Relaxed structures: Co5PdNi2

Hydrostatic pressure was applied to Co5PdNi2. The atoms and the lattice relaxed at each pressure.

Co5PdNi2 (R3m), spin-polarized, relaxed in PBEsol:
{"group": "R3m", "cell": {"a": 2.509, "c": 48.642}, "sites": [["Co", "3a", 0, 0, 0.2511], ["Co", "3a", 0, 0, 0.5036], ["Co", "3a", 0, 0, 0.6251], ["Co", "3a", 0, 0, 0.8769], ["Co", "3a", 0, 0, 0.9989], ["Ni", "3a", 0, 0, 0.3727], ["Ni", "3a", 0, 0, 0.7466], ["Pd", "3a", 0, 0, 0.1251]]}

Co5PdNi2 (R3m), at 5 GPa, spin-polarized, relaxed in PBEsol:
{"group": "R3m", "cell": {"a": 2.493, "c": 48.3}, "sites": [["Co", "3a", 0, 0, 0.2511], ["Co", "3a", 0, 0, 0.5035], ["Co", "3a", 0, 0, 0.6251], ["Co", "3a", 0, 0, 0.8769], ["Co", "3a", 0, 0, 0.9989], ["Ni", "3a", 0, 0, 0.3728], ["Ni", "3a", 0, 0, 0.7467], ["Pd", "3a", 0, 0, 0.1251]]}

Co5PdNi2 (R3m), at 5 GPa, spin-polarized, relaxed in r2SCAN:
{"group": "R3m", "cell": {"a": 2.512, "c": 48.782}, "sites": [["Co", "3a", 0, 0, 0.0008], ["Co", "3a", 0, 0, 0.1233], ["Co", "3a", 0, 0, 0.3747], ["Co", "3a", 0, 0, 0.4968], ["Co", "3a", 0, 0, 0.7489], ["Ni", "3a", 0, 0, 0.2535], ["Ni", "3a", 0, 0, 0.627], ["Pd", "3a", 0, 0, 0.8752]]}

Co5PdNi2 (R3m), at 10 GPa, spin-polarized, relaxed in PBEsol:
{"group": "R3m", "cell": {"a": 2.477, "c": 47.984}, "sites": [["Co", "3a", 0, 0, 0.0011], ["Co", "3a", 0, 0, 0.1231], ["Co", "3a", 0, 0, 0.3749], ["Co", "3a", 0, 0, 0.4965], ["Co", "3a", 0, 0, 0.7489], ["Ni", "3a", 0, 0, 0.2533], ["Ni", "3a", 0, 0, 0.6272], ["Pd", "3a", 0, 0, 0.875]]}

Co5PdNi2 (R3m), at 10 GPa, spin-polarized, relaxed in r2SCAN:
{"group": "R3m", "cell": {"a": 2.495, "c": 48.439}, "sites": [["Co", "3a", 0, 0, 0.2511], ["Co", "3a", 0, 0, 0.5032], ["Co", "3a", 0, 0, 0.6253], ["Co", "3a", 0, 0, 0.8768], ["Co", "3a", 0, 0, 0.9992], ["Ni", "3a", 0, 0, 0.373], ["Ni", "3a", 0, 0, 0.7466], ["Pd", "3a", 0, 0, 0.1248]]}

Co5PdNi2 (R3m), at 15 GPa, spin-polarized, relaxed in PBEsol:
{"group": "R3m", "cell": {"a": 2.463, "c": 47.704}, "sites": [["Co", "3a", 0, 0, 0.2511], ["Co", "3a", 0, 0, 0.5035], ["Co", "3a", 0, 0, 0.6251], ["Co", "3a", 0, 0, 0.8769], ["Co", "3a", 0, 0, 0.9989], ["Ni", "3a", 0, 0, 0.3728], ["Ni", "3a", 0, 0, 0.7467], ["Pd", "3a", 0, 0, 0.125]]}

Co5PdNi2 (R3m), at 15 GPa, spin-polarized, relaxed in r2SCAN:
{"group": "R3m", "cell": {"a": 2.48, "c": 48.116}, "sites": [["Co", "3a", 0, 0, 0.2511], ["Co", "3a", 0, 0, 0.5032], ["Co", "3a", 0, 0, 0.6253], ["Co", "3a", 0, 0, 0.8767], ["Co", "3a", 0, 0, 0.9992], ["Ni", "3a", 0, 0, 0.373], ["Ni", "3a", 0, 0, 0.7466], ["Pd", "3a", 0, 0, 0.1248]]}
